Relaxed structures: La5Si3O

In La5Si3O, one O atom in 4 was replaced by N, F or S. All runs used one cell of 36 atoms, in which the atoms and the lattice relaxed.

La5Si3O (Fmmm), relaxed in r2SCAN+D3(BJ)-ATM:
{"group": "Fmmm", "cell": {"a": 11.439, "b": 11.442, "c": 14.181}, "sites": [["La", "8e", 0.25, 0.25, 0], ["La", "16m", 0, 0.1644, 0.352], ["La", "16n", 0.1643, 0, 0.148], ["O", "8i", 0, 0, 0.2501], ["Si", "8f", 0.25, 0.25, 0.25], ["Si", "8g", 0.1173, 0, 0.5], ["Si", "8h", 0, 0.1175, 0]]}

La5Si3O (Fmmm), relaxed in HSE06:
{"group": "Fmmm", "cell": {"a": 11.501, "b": 11.509, "c": 14.241}, "sites": [["La", "8e", 0.25, 0.25, 0], ["La", "16m", 0, 0.1611, 0.3527], ["La", "16n", 0.1612, 0, 0.1472], ["O", "8i", 0, 0, 0.2501], ["Si", "8f", 0.25, 0.25, 0.25], ["Si", "8g", 0.1196, 0, 0.5], ["Si", "8h", 0, 0.1198, 0]]}

N substituting for O in La5Si3O (Fmmm), 1 in 4, relaxed in r2SCAN (doubtful: the cells may differ in a second way, such as a distortion that only some of them made, so their differences needn't come from the stated change):
{"group": "Amm2", "cell": {"a": 11.467, "b": 11.468, "c": 14.365}, "sites": [["La", "4c", 0.1604, 0, 0.8973], ["La", "4c", 0.1632, 0, 0.6006], ["La", "4c", 0.3355, 0, 0.1013], ["La", "4c", 0.3368, 0, 0.396], ["La", "4d", 0, 0.1609, 0.101], ["La", "4d", 0, 0.1647, 0.3969], ["La", "4e", 0.5, 0.1629, 0.8964], ["La", "4e", 0.5, 0.1632, 0.6009], ["La", "8f", 0.2501, 0.2497, 0.2636], ["N", "2a", 0, 0, 0.999], ["O", "2a", 0, 0, 0.4976], ["O", "2b", 0.5, 0, 0.498], ["O", "2b", 0.5, 0, 0.9992], ["Si", "4c", 0.1198, 0, 0.25], ["Si", "4c", 0.3835, 0, 0.747], ["Si", "4d", 0, 0.1179, 0.7464], ["Si", "4e", 0.5, 0.1188, 0.247], ["Si", "8f", 0.2515, 0.2489, 0.4976]]}

N substituting for O in La5Si3O (Fmmm), 1 in 4, relaxed in PBEsol (doubtful: the cells may differ in a second way, such as a distortion that only some of them made, so their differences needn't come from the stated change):
{"group": "Amm2", "cell": {"a": 11.237, "b": 11.236, "c": 14.174}, "sites": [["La", "4c", 0.1638, 0, 0.8972], ["La", "4c", 0.1663, 0, 0.5987], ["La", "4c", 0.3322, 0, 0.0994], ["La", "4c", 0.3336, 0, 0.3968], ["La", "4d", 0, 0.1642, 0.0998], ["La", "4d", 0, 0.1683, 0.3979], ["La", "4e", 0.5, 0.166, 0.8971], ["La", "4e", 0.5, 0.1662, 0.5994], ["La", "8f", 0.25, 0.2494, 0.2669], ["N", "2a", 0, 0, 0.9983], ["O", "2a", 0, 0, 0.497], ["O", "2b", 0.5, 0, 0.4973], ["O", "2b", 0.5, 0, 0.9986], ["Si", "4c", 0.1153, 0, 0.2493], ["Si", "4c", 0.3858, 0, 0.7462], ["Si", "4d", 0, 0.1147, 0.7455], ["Si", "4e", 0.5, 0.115, 0.246], ["Si", "8f", 0.2512, 0.2493, 0.4987]]}

N substituting for O in La5Si3O (Fmmm), 1 in 4, relaxed in r2SCAN+D3(BJ)-ATM (doubtful: the cells may differ in a second way, such as a distortion that only some of them made, so their differences needn't come from the stated change):
{"group": "Amm2", "cell": {"a": 11.401, "b": 11.399, "c": 14.307}, "sites": [["La", "4c", 0.1614, 0, 0.8972], ["La", "4c", 0.1643, 0, 0.6002], ["La", "4c", 0.3344, 0, 0.1009], ["La", "4c", 0.3357, 0, 0.3962], ["La", "4d", 0, 0.1619, 0.1008], ["La", "4d", 0, 0.1659, 0.397], ["La", "4e", 0.5, 0.1641, 0.8965], ["La", "4e", 0.5, 0.1644, 0.6006], ["La", "8f", 0.2501, 0.2497, 0.2642], ["N", "2a", 0, 0, 0.9988], ["O", "2a", 0, 0, 0.4975], ["O", "2b", 0.5, 0, 0.4979], ["O", "2b", 0.5, 0, 0.999], ["Si", "4c", 0.1187, 0, 0.2499], ["Si", "4c", 0.3842, 0, 0.7468], ["Si", "4d", 0, 0.117, 0.7462], ["Si", "4e", 0.5, 0.1177, 0.2468], ["Si", "8f", 0.2514, 0.249, 0.4979]]}

N substituting for O in La5Si3O (Fmmm), 1 in 4, relaxed in HSE06 (doubtful: the cells may differ in a second way, such as a distortion that only some of them made, so their differences needn't come from the stated change):
{"group": "Amm2", "cell": {"a": 11.494, "b": 11.491, "c": 14.299}, "sites": [["La", "4c", 0.1586, 0, 0.8976], ["La", "4c", 0.1612, 0, 0.6015], ["La", "4c", 0.3373, 0, 0.102], ["La", "4c", 0.339, 0, 0.3961], ["La", "4d", 0, 0.1591, 0.1019], ["La", "4d", 0, 0.1627, 0.3968], ["La", "4e", 0.5, 0.1607, 0.8963], ["La", "4e", 0.5, 0.1614, 0.6015], ["La", "8f", 0.25, 0.2497, 0.7596], ["N", "2a", 0, 0, 0.9997], ["O", "2a", 0, 0, 0.4982], ["O", "2b", 0.5, 0, 0.4988], ["O", "2b", 0.5, 0, 0.9999], ["Si", "4c", 0.1237, 0, 0.2506], ["Si", "4c", 0.3819, 0, 0.7476], ["Si", "4d", 0, 0.1205, 0.7474], ["Si", "4e", 0.5, 0.1212, 0.2478], ["Si", "8f", 0.2512, 0.2489, 0.4976]]}

F substituting for O in La5Si3O (Fmmm), 1 in 4, relaxed in r2SCAN (doubtful: the cells may differ in a second way, such as a distortion that only some of them made, so their differences needn't come from the stated change):
{"group": "Amm2", "cell": {"a": 11.466, "b": 11.451, "c": 14.321}, "sites": [["F", "2a", 0, 0, 0.9975], ["La", "4c", 0.1634, 0, 0.6021], ["La", "4c", 0.1726, 0, 0.891], ["La", "4c", 0.3363, 0, 0.1006], ["La", "4c", 0.337, 0, 0.3958], ["La", "4d", 0, 0.1635, 0.3967], ["La", "4d", 0, 0.1713, 0.1062], ["La", "4e", 0.5, 0.1634, 0.8953], ["La", "4e", 0.5, 0.1635, 0.6008], ["La", "8f", 0.2503, 0.2499, 0.7635], ["O", "2a", 0, 0, 0.4991], ["O", "2b", 0.5, 0, 0.4979], ["O", "2b", 0.5, 0, 0.9973], ["Si", "4c", 0.1162, 0, 0.2461], ["Si", "4c", 0.381, 0, 0.7472], ["Si", "4d", 0, 0.1179, 0.7496], ["Si", "4e", 0.5, 0.1168, 0.2476], ["Si", "8f", 0.2488, 0.2492, 0.999]]}

F substituting for O in La5Si3O (Fmmm), 1 in 4, relaxed in PBEsol (doubtful: the cells may differ in a second way, such as a distortion that only some of them made, so their differences needn't come from the stated change):
{"group": "Amm2", "cell": {"a": 11.293, "b": 11.293, "c": 13.994}, "sites": [["F", "2a", 0, 0, 0.9997], ["La", "4c", 0.1664, 0, 0.6017], ["La", "4c", 0.1755, 0, 0.8955], ["La", "4c", 0.3329, 0, 0.0999], ["La", "4c", 0.3335, 0, 0.3987], ["La", "4d", 0, 0.1664, 0.3994], ["La", "4d", 0, 0.175, 0.1048], ["La", "4e", 0.5, 0.1667, 0.8986], ["La", "4e", 0.5, 0.1667, 0.6], ["La", "8f", 0.2502, 0.2497, 0.752], ["O", "2a", 0, 0, 0.5008], ["O", "2b", 0.5, 0, 0.4994], ["O", "2b", 0.5, 0, 0.999], ["Si", "4c", 0.1139, 0, 0.2476], ["Si", "4c", 0.3849, 0, 0.7492], ["Si", "4d", 0, 0.1146, 0.7522], ["Si", "4e", 0.5, 0.1145, 0.2494], ["Si", "8f", 0.249, 0.2495, 0.9999]]}

F substituting for O in La5Si3O (Fmmm), 1 in 4, relaxed in r2SCAN+D3(BJ)-ATM (doubtful: the cells may differ in a second way, such as a distortion that only some of them made, so their differences needn't come from the stated change):
{"group": "Amm2", "cell": {"a": 11.399, "b": 11.383, "c": 14.26}, "sites": [["F", "2a", 0, 0, 0.9972], ["La", "4c", 0.1645, 0, 0.6019], ["La", "4c", 0.1739, 0, 0.8914], ["La", "4c", 0.3352, 0, 0.1003], ["La", "4c", 0.3357, 0, 0.3958], ["La", "4d", 0, 0.1646, 0.3967], ["La", "4d", 0, 0.1723, 0.1057], ["La", "4e", 0.5, 0.1646, 0.6004], ["La", "4e", 0.5, 0.1647, 0.8954], ["La", "8f", 0.2502, 0.2499, 0.7641], ["O", "2a", 0, 0, 0.499], ["O", "2b", 0.5, 0, 0.4976], ["O", "2b", 0.5, 0, 0.9971], ["Si", "4c", 0.1155, 0, 0.2459], ["Si", "4c", 0.3827, 0, 0.747], ["Si", "4d", 0, 0.1164, 0.7496], ["Si", "4e", 0.5, 0.116, 0.2474], ["Si", "8f", 0.2488, 0.2493, 0.9994]]}

F substituting for O in La5Si3O (Fmmm), 1 in 4, relaxed in HSE06 (doubtful: the cells may differ in a second way, such as a distortion that only some of them made, so their differences needn't come from the stated change):
{"group": "Amm2", "cell": {"a": 11.484, "b": 11.476, "c": 14.275}, "sites": [["F", "2a", 0, 0, 0.9981], ["La", "4c", 0.1614, 0, 0.603], ["La", "4c", 0.1704, 0, 0.8911], ["La", "4c", 0.3381, 0, 0.1013], ["La", "4c", 0.3393, 0, 0.3963], ["La", "4d", 0, 0.1614, 0.3968], ["La", "4d", 0, 0.1694, 0.1072], ["La", "4e", 0.5, 0.1613, 0.8955], ["La", "4e", 0.5, 0.1616, 0.6017], ["La", "8f", 0.2505, 0.2498, 0.2587], ["O", "2a", 0, 0, 0.4998], ["O", "2b", 0.5, 0, 0.4989], ["O", "2b", 0.5, 0, 0.9979], ["Si", "4c", 0.1178, 0, 0.247], ["Si", "4c", 0.3789, 0, 0.7483], ["Si", "4d", 0, 0.1208, 0.7504], ["Si", "4e", 0.5, 0.1179, 0.2484], ["Si", "8f", 0.249, 0.2491, 0.9991]]}

S substituting for O in La5Si3O (Fmmm), 1 in 4, relaxed in r2SCAN (doubtful: the cells may differ in a second way, such as a distortion that only some of them made, so their differences needn't come from the stated change):
{"group": "Amm2", "cell": {"a": 11.438, "b": 11.378, "c": 14.671}, "sites": [["La", "4c", 0.1636, 0, 0.6002], ["La", "4c", 0.1836, 0, 0.8809], ["La", "4c", 0.3327, 0, 0.1006], ["La", "4c", 0.3378, 0, 0.3948], ["La", "4d", 0, 0.1698, 0.3999], ["La", "4d", 0, 0.1786, 0.1186], ["La", "4e", 0.5, 0.1631, 0.8954], ["La", "4e", 0.5, 0.1642, 0.5979], ["La", "8f", 0.252, 0.2474, 0.2683], ["O", "2a", 0, 0, 0.4978], ["O", "2b", 0.5, 0, 0.4963], ["O", "2b", 0.5, 0, 0.9985], ["S", "2a", 0, 0, 0.9976], ["Si", "4c", 0.1172, 0, 0.2519], ["Si", "4c", 0.3879, 0, 0.7427], ["Si", "4d", 0, 0.1117, 0.7486], ["Si", "4e", 0.5, 0.1153, 0.2446], ["Si", "8f", 0.2535, 0.2484, 0.4962]]}

S substituting for O in La5Si3O (Fmmm), 1 in 4, relaxed in PBEsol (doubtful: the cells may differ in a second way, such as a distortion that only some of them made, so their differences needn't come from the stated change):
{"group": "Amm2", "cell": {"a": 11.235, "b": 11.178, "c": 14.428}, "sites": [["La", "4c", 0.1659, 0, 0.5992], ["La", "4c", 0.1864, 0, 0.8817], ["La", "4c", 0.3296, 0, 0.0998], ["La", "4c", 0.3347, 0, 0.3954], ["La", "4d", 0, 0.1726, 0.4009], ["La", "4d", 0, 0.1817, 0.1164], ["La", "4e", 0.5, 0.1653, 0.8966], ["La", "4e", 0.5, 0.1668, 0.5966], ["La", "8f", 0.2517, 0.2474, 0.2686], ["O", "2a", 0, 0, 0.4975], ["O", "2b", 0.5, 0, 0.4956], ["O", "2b", 0.5, 0, 0.9989], ["S", "2a", 0, 0, 0.9969], ["Si", "4c", 0.1145, 0, 0.2513], ["Si", "4c", 0.3888, 0, 0.7418], ["Si", "4d", 0, 0.1109, 0.7492], ["Si", "4e", 0.5, 0.1142, 0.2444], ["Si", "8f", 0.2524, 0.2493, 0.4975]]}

S substituting for O in La5Si3O (Fmmm), 1 in 4, relaxed in r2SCAN+D3(BJ)-ATM (doubtful: the cells may differ in a second way, such as a distortion that only some of them made, so their differences needn't come from the stated change):
{"group": "Amm2", "cell": {"a": 11.372, "b": 11.314, "c": 14.607}, "sites": [["La", "4c", 0.1646, 0, 0.6], ["La", "4c", 0.1847, 0, 0.8811], ["La", "4c", 0.3315, 0, 0.1005], ["La", "4c", 0.3366, 0, 0.3948], ["La", "4d", 0, 0.171, 0.4001], ["La", "4d", 0, 0.1797, 0.118], ["La", "4e", 0.5, 0.164, 0.8955], ["La", "4e", 0.5, 0.1652, 0.5977], ["La", "8f", 0.2517, 0.2476, 0.2685], ["O", "2a", 0, 0, 0.4977], ["O", "2b", 0.5, 0, 0.496], ["O", "2b", 0.5, 0, 0.9984], ["S", "2a", 0, 0, 0.9974], ["Si", "4c", 0.1165, 0, 0.2517], ["Si", "4c", 0.3882, 0, 0.7423], ["Si", "4d", 0, 0.1114, 0.7487], ["Si", "4e", 0.5, 0.115, 0.2445], ["Si", "8f", 0.2532, 0.2486, 0.4967]]}

S substituting for O in La5Si3O (Fmmm), 1 in 4, relaxed in HSE06 (doubtful: the cells may differ in a second way, such as a distortion that only some of them made, so their differences needn't come from the stated change):
{"group": "Amm2", "cell": {"a": 11.459, "b": 11.416, "c": 14.585}, "sites": [["La", "4c", 0.1617, 0, 0.6009], ["La", "4c", 0.1816, 0, 0.8817], ["La", "4c", 0.3342, 0, 0.1011], ["La", "4c", 0.3401, 0, 0.3949], ["La", "4d", 0, 0.1672, 0.3996], ["La", "4d", 0, 0.1766, 0.1193], ["La", "4e", 0.5, 0.1611, 0.8959], ["La", "4e", 0.5, 0.1622, 0.5984], ["La", "8f", 0.2524, 0.2475, 0.265], ["O", "2a", 0, 0, 0.4979], ["O", "2b", 0.5, 0, 0.4972], ["O", "2b", 0.5, 0, 0.9995], ["S", "2a", 0, 0, 0.9984], ["Si", "4c", 0.1197, 0, 0.2517], ["Si", "4c", 0.3865, 0, 0.7439], ["Si", "4d", 0, 0.1132, 0.7493], ["Si", "4e", 0.5, 0.1165, 0.2452], ["Si", "8f", 0.2536, 0.2486, 0.4958]]}
